Relaxed structures: Ti3Cu4SiGe

The Ge and Si atoms of Ti3Cu4SiGe were arranged in different patterns on the sites that they share. All patterns used one cell of 18 atoms with 4 of these sites, and the atoms and the lattice relaxed.

Ti3Cu4SiGe (P-62c), relaxed in PBEsol (VASP):
{"group": "P-62c", "cell": {"a": 6.087, "c": 7.605}, "sites": [["Cu", "2a", 0, 0, 0], ["Cu", "6h", 0.0088, 0.7601, 0.75], ["Ge", "2c", "1/3", "2/3", 0.25], ["Si", "2d", "1/3", "2/3", 0.75], ["Ti", "6g", 0, 0.4162, 0]]}

Ti3Cu4SiGe (P-62m), relaxed in PBEsol (VASP):
{"group": "P-62m", "cell": {"a": 6.089, "c": 7.602}, "sites": [["Cu", "2e", 0, 0, 0.2525], ["Cu", "3f", 0, 0.7596, 0], ["Cu", "3g", 0, 0.7515, 0.5], ["Ge", "2c", "1/3", "2/3", 0], ["Si", "2d", "1/3", "2/3", 0.5], ["Ti", "6i", 0, 0.416, 0.2535]]}
